Relaxed structures: CdZn3S2Te2

In CdZn3S2Te2, every Cd atom was replaced by Mg or Hg. Each began in the structure of CdZn3S2Te2, and the atoms and the lattice relaxed within its symmetry.

CdZn3S2Te2 (R3m), relaxed in PBEsol (Quantum ESPRESSO):
{"group": "R3m", "cell": {"a": 4.094, "c": 40.905}, "sites": [["Cd", "3a", 0, 0, 0.3724], ["S", "3a", 0, 0, 0.5571], ["S", "3a", 0, 0, 0.8182], ["Te", "3a", 0, 0, 0.0723], ["Te", "3a", 0, 0, 0.3051], ["Zn", "3a", 0, 0, 0.1364], ["Zn", "3a", 0, 0, 0.6134], ["Zn", "3a", 0, 0, 0.875]]}

MgZn3S2Te2 (R3m), held on the lattice of CdZn3S2Te2, relaxed in r2SCAN (VASP):
{"group": "R3m", "cell": {"a": 4.13, "c": 41.133}, "sites": [["Mg", "3a", 0, 0, 0.374], ["S", "3a", 0, 0, 0.5574], ["S", "3a", 0, 0, 0.8179], ["Te", "3a", 0, 0, 0.071], ["Te", "3a", 0, 0, 0.306], ["Zn", "3a", 0, 0, 0.1352], ["Zn", "3a", 0, 0, 0.6139], ["Zn", "3a", 0, 0, 0.8747]]}

MgZn3S2Te2 (R3m), held on the lattice of CdZn3S2Te2, relaxed in PBEsol (Quantum ESPRESSO):
{"group": "R3m", "cell": {"a": 4.094, "c": 40.906}, "sites": [["Mg", "3a", 0, 0, 0.6262], ["S", "3a", 0, 0, 0.1821], ["S", "3a", 0, 0, 0.4429], ["Te", "3a", 0, 0, 0.6942], ["Te", "3a", 0, 0, 0.9285], ["Zn", "3a", 0, 0, 0.1253], ["Zn", "3a", 0, 0, 0.3864], ["Zn", "3a", 0, 0, 0.8644]]}
